Relaxed structures: In2Al4N5P

Biaxial strain was applied to In2Al4N5P in the (0001) plane. Positive strain is tensile. Indices refer to the conventional cell of the ordered crystal (P3m1). The atoms and the rest of the lattice relaxed, so that the only stress is the imposed one.

In2Al4N5P (P3m1), -1% biaxial strain in the (0001) plane, relaxed in PBEsol (VASP):
{"group": "P3m1", "cell": {"a": 3.319, "c": 16.704}, "sites": [["Al", "1a", 0, 0, 0.1779], ["Al", "1a", 0, 0, 0.5037], ["Al", "1c", "2/3", "1/3", 0.0318], ["Al", "1c", "2/3", "1/3", 0.6486], ["In", "1a", 0, 0, 0.8118], ["In", "1c", "2/3", "1/3", 0.3409], ["N", "1a", 0, 0, 0.2893], ["N", "1a", 0, 0, 0.6165], ["N", "1c", "2/3", "1/3", 0.1445], ["N", "1c", "2/3", "1/3", 0.4717], ["N", "1c", "2/3", "1/3", 0.7609], ["P", "1a", 0, 0, 0.9625]]}

In2Al4N5P (P3m1), -0.5% biaxial strain in the (0001) plane, relaxed in PBEsol (VASP):
{"group": "P3m1", "cell": {"a": 3.335, "c": 16.645}, "sites": [["Al", "1a", 0, 0, 0.1776], ["Al", "1a", 0, 0, 0.5036], ["Al", "1c", "2/3", "1/3", 0.0314], ["Al", "1c", "2/3", "1/3", 0.6485], ["In", "1a", 0, 0, 0.8115], ["In", "1c", "2/3", "1/3", 0.3405], ["N", "1a", 0, 0, 0.2896], ["N", "1a", 0, 0, 0.6168], ["N", "1c", "2/3", "1/3", 0.1446], ["N", "1c", "2/3", "1/3", 0.4719], ["N", "1c", "2/3", "1/3", 0.7613], ["P", "1a", 0, 0, 0.9628]]}

In2Al4N5P (P3m1), +0.5% biaxial strain in the (0001) plane, relaxed in PBEsol (VASP):
{"group": "P3m1", "cell": {"a": 3.369, "c": 16.534}, "sites": [["Al", "1a", 0, 0, 0.1773], ["Al", "1a", 0, 0, 0.5034], ["Al", "1c", "2/3", "1/3", 0.0308], ["Al", "1c", "2/3", "1/3", 0.6482], ["In", "1a", 0, 0, 0.8108], ["In", "1c", "2/3", "1/3", 0.3398], ["N", "1a", 0, 0, 0.2902], ["N", "1a", 0, 0, 0.6172], ["N", "1c", "2/3", "1/3", 0.145], ["N", "1c", "2/3", "1/3", 0.4722], ["N", "1c", "2/3", "1/3", 0.7618], ["P", "1a", 0, 0, 0.9633]]}

In2Al4N5P (P3m1), +1% biaxial strain in the (0001) plane, relaxed in PBEsol (VASP):
{"group": "P3m1", "cell": {"a": 3.386, "c": 16.478}, "sites": [["Al", "1a", 0, 0, 0.1771], ["Al", "1a", 0, 0, 0.5032], ["Al", "1c", "2/3", "1/3", 0.0305], ["Al", "1c", "2/3", "1/3", 0.6481], ["In", "1a", 0, 0, 0.8105], ["In", "1c", "2/3", "1/3", 0.3394], ["N", "1a", 0, 0, 0.2905], ["N", "1a", 0, 0, 0.6174], ["N", "1c", "2/3", "1/3", 0.1452], ["N", "1c", "2/3", "1/3", 0.4724], ["N", "1c", "2/3", "1/3", 0.7621], ["P", "1a", 0, 0, 0.9636]]}

In2Al4N5P (P3m1), +1% biaxial strain in the (0001) plane, other dimensions held, relaxed in PBEsol (VASP):
{"group": "P3m1", "cell": {"a": 3.386, "c": 16.589}, "sites": [["Al", "1a", 0, 0, 0.1774], ["Al", "1a", 0, 0, 0.5034], ["Al", "1c", "2/3", "1/3", 0.0308], ["Al", "1c", "2/3", "1/3", 0.6483], ["In", "1a", 0, 0, 0.8106], ["In", "1c", "2/3", "1/3", 0.3396], ["N", "1a", 0, 0, 0.2903], ["N", "1a", 0, 0, 0.6172], ["N", "1c", "2/3", "1/3", 0.1449], ["N", "1c", "2/3", "1/3", 0.4722], ["N", "1c", "2/3", "1/3", 0.7619], ["P", "1a", 0, 0, 0.9636]]}
